Relaxed structures: MoSeS

In MoSeS, every Mo atom was replaced by Zr, Nb, W or Re. Each began in the structure of MoSeS, and the atoms and the lattice relaxed within its symmetry.

ZrSeS (P-3m1), relaxed in r2SCAN+D3(BJ) (VASP):
{"group": "P-3m1", "cell": {"a": 3.625, "c": 25.339}, "sites": [["S", "2d", "1/3", "2/3", 0.8185], ["S", "2d", "1/3", "2/3", 0.9404], ["Se", "2d", "1/3", "2/3", 0.3038], ["Se", "2d", "1/3", "2/3", 0.4372], ["Zr", "2d", "1/3", "2/3", 0.1205], ["Zr", "2d", "1/3", "2/3", 0.6295]]}

ZrSeS (P-3m1), relaxed in rev-vdW-DF2 (VASP):
{"group": "P-3m1", "cell": {"a": 3.618, "c": 25.054}, "sites": [["S", "2d", "1/3", "2/3", 0.8177], ["S", "2d", "1/3", "2/3", 0.9418], ["Se", "2d", "1/3", "2/3", 0.302], ["Se", "2d", "1/3", "2/3", 0.4384], ["Zr", "2d", "1/3", "2/3", 0.1201], ["Zr", "2d", "1/3", "2/3", 0.6299]]}

NbSeS (P-3m1), relaxed in r2SCAN+D3(BJ) (VASP):
{"group": "P-3m1", "cell": {"a": 3.392, "c": 25.057}, "sites": [["Nb", "2d", "1/3", "2/3", 0.1204], ["Nb", "2d", "1/3", "2/3", 0.6298], ["S", "2d", "1/3", "2/3", 0.8183], ["S", "2d", "1/3", "2/3", 0.9405], ["Se", "2d", "1/3", "2/3", 0.3031], ["Se", "2d", "1/3", "2/3", 0.4375]]}

NbSeS (P-3m1), relaxed in rev-vdW-DF2 (VASP):
{"group": "P-3m1", "cell": {"a": 3.384, "c": 25.0}, "sites": [["Nb", "2d", "1/3", "2/3", 0.1202], ["Nb", "2d", "1/3", "2/3", 0.6299], ["S", "2d", "1/3", "2/3", 0.8178], ["S", "2d", "1/3", "2/3", 0.9413], ["Se", "2d", "1/3", "2/3", 0.3019], ["Se", "2d", "1/3", "2/3", 0.4385]]}

WSeS (P-3m1), relaxed in r2SCAN+D3(BJ) (VASP):
{"group": "P-3m1", "cell": {"a": 3.231, "c": 25.49}, "sites": [["S", "2d", "1/3", "2/3", 0.8188], ["S", "2d", "1/3", "2/3", 0.9397], ["Se", "2d", "1/3", "2/3", 0.3044], ["Se", "2d", "1/3", "2/3", 0.437], ["W", "2d", "1/3", "2/3", 0.1207], ["W", "2d", "1/3", "2/3", 0.6293]]}

WSeS (P-3m1), relaxed in rev-vdW-DF2 (VASP):
{"group": "P-3m1", "cell": {"a": 3.233, "c": 25.512}, "sites": [["S", "2d", "1/3", "2/3", 0.8184], ["S", "2d", "1/3", "2/3", 0.9404], ["Se", "2d", "1/3", "2/3", 0.3034], ["Se", "2d", "1/3", "2/3", 0.4377], ["W", "2d", "1/3", "2/3", 0.1206], ["W", "2d", "1/3", "2/3", 0.6295]]}

ReSeS (P-3m1), unstable to distortion according to a learned potential, relaxed in r2SCAN+D3(BJ) (VASP):
{"group": "P-3m1", "cell": {"a": 3.299, "c": 24.483}, "sites": [["Re", "2d", "1/3", "2/3", 0.1204], ["Re", "2d", "1/3", "2/3", 0.6296], ["S", "2d", "1/3", "2/3", 0.8205], ["S", "2d", "1/3", "2/3", 0.9384], ["Se", "2d", "1/3", "2/3", 0.3041], ["Se", "2d", "1/3", "2/3", 0.4377]]}

ReSeS (P-3m1), unstable to distortion according to a learned potential, relaxed in rev-vdW-DF2 (VASP):
{"group": "P-3m1", "cell": {"a": 3.224, "c": 24.975}, "sites": [["Re", "2d", "1/3", "2/3", 0.1188], ["Re", "2d", "1/3", "2/3", 0.6314], ["S", "2d", "1/3", "2/3", 0.82], ["S", "2d", "1/3", "2/3", 0.942], ["Se", "2d", "1/3", "2/3", 0.2993], ["Se", "2d", "1/3", "2/3", 0.4378]]}

NbSeS (P-3m1), held on the lattice of MoSeS, relaxed in r2SCAN+D3(BJ) (VASP):
{"group": "P-3m1", "cell": {"a": 3.233, "c": 25.341}, "sites": [["Nb", "2d", "1/3", "2/3", 0.1203], ["Nb", "2d", "1/3", "2/3", 0.6296], ["S", "2d", "1/3", "2/3", 0.8172], ["S", "2d", "1/3", "2/3", 0.942], ["Se", "2d", "1/3", "2/3", 0.3015], ["Se", "2d", "1/3", "2/3", 0.4393]]}

NbSeS (P-3m1), held on the lattice of MoSeS, relaxed in rev-vdW-DF2 (VASP):
{"group": "P-3m1", "cell": {"a": 3.233, "c": 25.359}, "sites": [["Nb", "2d", "1/3", "2/3", 0.1201], ["Nb", "2d", "1/3", "2/3", 0.6297], ["S", "2d", "1/3", "2/3", 0.8168], ["S", "2d", "1/3", "2/3", 0.9428], ["Se", "2d", "1/3", "2/3", 0.3004], ["Se", "2d", "1/3", "2/3", 0.4401]]}
